Crystal record: Pd2Pt2BGe (P2)

Pd2Pt2BGe was derived from Pd4BC (P2/m; itself made from Pd2B by substitution) by replacing C by Ge, then making a 2 + 2 superlattice of Pd and Pt (010) planes (on the ordered crystal's own axes).

Method
VASP relaxed the cell in PBEsol, with PBE PAW potentials (B, Ge_d, Pd, Pt), a 520 eV cutoff, Gaussian smearing of 0.1 eV. A copy was also relaxed with the machine-learned potential MACE-MPA-0.

Computing times, on virtual CPUs of a shared server
Method | k-points | One run
PBEsol (VASP) | 8×5×5 | 5.8 min on 2 CPUs
MACE-MPA-0 | n/a | under 1 s on 1 CPU
One run is the wall time to compute the 12-atom cell from scratch, at fixed geometry with those k-points, plus any analysis of its bands, orbitals and charges, which differs between methods.

The density of states is a broadened average over interpolated bands, and can be 20% or more from the value at the Fermi level itself.

Structure
The crystal is monoclinic (P2). Its primitive cell in extended XYZ format, in Å:
12
Lattice="-0.3982 4.1504 0 0 0 6.5244 6.3878 0.0916 0" pbc="T T T"
B 0 0 0.012
B 0 0 3.251
Ge 2.995 2.121 1.656
Ge 2.995 2.121 4.868
Pt 5.227 3.116 1.615
Pt 0.762 1.126 1.615
Pt 1.61 3.384 3.281
Pt 4.379 0.858 3.281
Pd 5.249 3.115 4.909
Pd 0.741 1.127 4.909
Pd 1.619 3.347 6.506
Pd 4.371 0.895 6.506

Stability
At 0 K, MACE-MPA-0 finds a vibration that is very soft or unstable.

Properties
Property | Method and value
Formation energy (eV/atom) | PBEsol gives −0.261, MACE-MPA-0 gives −0.268
Volume per atom (Å³) | PBEsol gives 14.43, MACE-MPA-0 gives 15.00
Density of states within 0.4 eV of E_F (states/eV per atom) | PBEsol gives 0.28

It has no band gap in PBEsol.